Orthorhombic La3Ag3Ga6AlIn2 from first principles

This crystal was derived from LaAgGa2Al (I-4m2) by replacing 66.7% of the Al by In in an ordered pattern.

Method
r2SCAN: meta-GGA DFT (VASP), gave the structure
PBEsol: plane-wave DFT (VASP), relaxed for itself
MACE-MPA-0: machine-learned potential, relaxed for itself
optPBE-vdW: plane-wave DFT (VASP), relaxed for itself

Computing times, on virtual CPUs of a shared Intel Xeon server
Method | k-points | One run
r2SCAN (VASP) | 6×6×6 | 9.4 min on 16 CPUs
PBEsol (VASP) | 6×6×6 | 4.2 min on 16 CPUs
optPBE-vdW (VASP) | 6×6×6 | 4.2 min on 16 CPUs
MACE-MPA-0 | n/a | under 1 s on 1 CPU
One run is the wall time to compute the 15-atom cell from scratch, at fixed geometry with those k-points, plus any analysis of its bands, orbitals and charges, which differs between methods.

optPBE-vdW is a nonlocal van der Waals functional whose exchange was fitted to molecular dimers. The density of states is a broadened average over interpolated bands, and can be 20% or more from the value at the Fermi level itself.

Structure
The crystal is orthorhombic (F222). Its primitive cell in fractional coordinates:
a, b, c = 6.18, 6.392, 9.777 Å; α, β, γ = 81.21°, 108.42°, 118.91°
In 0.4185 0.5 0.8369
In 0.7482 0.5 0.4964
Al 0.0833 0.5 0.1667
Ga 0.3833 0.7792 0.0068
Ga 0.7238 0.7809 0.6667
Ga 0.0625 0.7792 0.3266
Ga 0.9429 0.2191 0.6667
Ga 0.2641 0.2208 0.3266
Ga 0.6234 0.2208 0.0068
Ag 0.9191 0.5 0.8382
Ag 0.2476 0.5 0.4952
Ag 0.5833 0.5 0.1667
La 0.0003 0 0.0007
La 0.3333 0 0.6667
La 0.6663 0 0.3326

Properties
Method | Formation energy (eV/atom) | Volume per atom (Å³) | Bulk modulus (GPa) | Density of states within 0.4 eV of E_F (states/eV per atom)
r2SCAN | −0.566 | 21.38 | n/a | 0.26
PBEsol | −0.525 | 20.74 | n/a | 0.28
MACE-MPA-0 | −0.489 | 21.87 | 71 | n/a
optPBE-vdW | −0.477 | 22.06 | n/a | 0.32

It has no band gap in r2SCAN.

Stability
At 0 K, MACE-MPA-0 finds no imaginary vibration in a supercell of 60 atoms.